Crystal record: Au2NiFeF7 (Imma)

The starting structure is that of Ag2NiFeF7 (Imma), with Ag replaced by Au.

VASP relaxed the atoms and the lattice in PBE+U, with PBE PAW potentials (F, Fe_pv, Ni_pv, Au), a 520 eV cutoff, Gaussian smearing of 0.05 eV, U = 5.3 eV on Fe d, U = 6.2 eV on Ni d and 4×4×4 k-points along the computed cell's own vectors. r2SCAN was run once at that geometry, with no U, from the same starting spins. The spins are collinear and spin–orbit coupling is left out, so no moment has an orbital part. An atom's moment is the part within a sphere round it, so the atoms' moments needn't add up to the cell's. In a test, such moments on V to Ni lay typically 0.2 to 0.4 μB from measured ordered moments. In a test, a search of spin orders like the one below ended with antiparallel spins for three in four known antiferromagnets, and with parallel ones for seven in eight ferromagnets.

Computing times, on virtual CPUs of a shared Intel Xeon server
Method | k-points | Work | Runs | Total CPU time
PBE+U (VASP) | 4×4×4 | 1 cell of 22 atoms, relaxed | 12 | 17 h
r2SCAN (VASP) | 4×4×4 | 1 cell of 22 atoms, fixed geometry | 1 | 2.4 h
A total includes any relaxation, mostly from another method's geometry, and further runs for band edges, spin states, other properties or references, whose cells and meshes can differ.

A machine-learned potential finds that the relaxed structure, once disturbed, distorts and gains about 18 meV per atom or more. The PBE+U formation energy is against the pure elements, each relaxed by the same method but with no U on Fe or Ni. It includes the fitted corrections of Wang et al. (2021) that the Materials Project uses: −0.462 eV for each F, −2.256 eV for each Fe and −2.541 eV for each Ni. In a test on known compounds, such values lay typically 0.05 eV per atom from measured enthalpies, and over 0.18 in one case of ten. It doesn't show whether the crystal is stable against other compounds.

The crystal is orthorhombic, Imma (No. 74), with a = 7.657 Å, b = 10.919 Å, c = 7.380 Å. These and the sites are of the conventional cell, and the computed one has 22 atoms.

Element | Site | Position | Spin moment in PBE+U (μB) | Spin moment in r2SCAN (μB)
F | 8h | 0, 0.0870, 0.7450 | −0.02 | −0.03
F | 16j | 0.3178, 0.1256, 0.0740 | 0.06 | 0.07
F | 4e | 0, 1/4, 0.1599 | 0.12 | 0.15
Fe | 4c | 1/4, 1/4, 1/4 | 4.42 | 4.25
Ni | 4b | 0, 0, 1/2 | −1.83 | −1.73
Au | 4a | 0, 0, 0 | 0.01 | 0.03
Au | 4d | 1/4, 1/4, 3/4 | 0.00 | 0.00

Net spin moment of the 22-atom cell: PBE+U gives 6.00 μB, r2SCAN gives 6.00 μB
Formation energy: PBE+U gives −1.753 eV/atom
Volume: PBE+U gives 14.02 Å³ per atom

In PBE+U the state given has antiparallel spins that don't cancel, and a gap at the computed k-points. Its spins started with sizes of 5 μB on Fe and 3 μB on Ni. The crystal was first relaxed from a start with parallel spins, and two other patterns of signs were then tried at that geometry. The lower lay 36 meV per atom of Fe or Ni below the first state, so it was relaxed in its turn and is the one given. The first had parallel spins, with a net moment of 14.00 μB for this cell. An order that wasn't tried may lie lower. The relaxation kept the symmetry of the atoms and their starting spins. Any distortions of under 0.02 Å were then averaged out.